Orthorhombic Ta3As2P from first principles

This crystal was derived from TaAs (I41md) by relaxing it anew from the NiAs type structure, then replacing 33.3% of the As by P in an ordered pattern.

Method
We optimised the atoms and lattice with plane-wave PBEsol in VASP, keeping the symmetry. For comparison we relaxed it with the machine-learned potential PET-OMAD-S.

Computing times, on virtual CPUs of a shared server
Method | k-points | One run
PBEsol (VASP) | 7×7×5 | 3.2 min on 2 CPUs
PET-OMAD-S | n/a | under 1 s on 1 CPU
One run is the wall time to compute the 12-atom cell from scratch, at fixed geometry with those k-points, plus any analysis of its bands, orbitals and charges, which differs between methods.

The density of states is a broadened average over interpolated bands, and can be 20% or more from the value at the Fermi level itself. The formation energy's elemental references include orthorhombic P. The k-mesh alone can make changes of about 3% in the density of states, so its trend here is hardly resolved.

Structure
The crystal is orthorhombic (Cmcm). Its primitive cell in POSCAR format:
Ta3As2P
1.0
4.985 2.8862 0
-0.007 -5.7602 0
0 0 -6.8885
Ta P As
6 2 4
Direct
0.0099 0.9901 0
0.3234 0.6766 0
0.6667 0.3333 0
0.0099 0.9901 0.5
0.3234 0.6766 0.5
0.6667 0.3333 0.5
0.9952 0.6619 0.75
0.3381 0.0048 0.25
0.3333 0.3392 0.75
0.6726 0.9999 0.75
0.6608 0.6667 0.25
0.0001 0.3274 0.25

Stability
At 0 K, PET-OMAD-S finds no imaginary vibration at the zone centre. Its PBEsol energy of mixing from TaAs and TaP in the P63/mmc structure is +6 meV/atom.

Properties
Property | PBEsol | PET-OMAD-S
Formation energy (eV/atom) | −0.648 | −0.619
Volume per atom (Å³) | 16.47 | 16.56
Bulk modulus (GPa) | n/a | 178
Density of states within 0.4 eV of E_F (states/eV per atom) | 0.33 | n/a

It has no band gap in PBEsol, and the states at the Fermi level are mainly Ta d.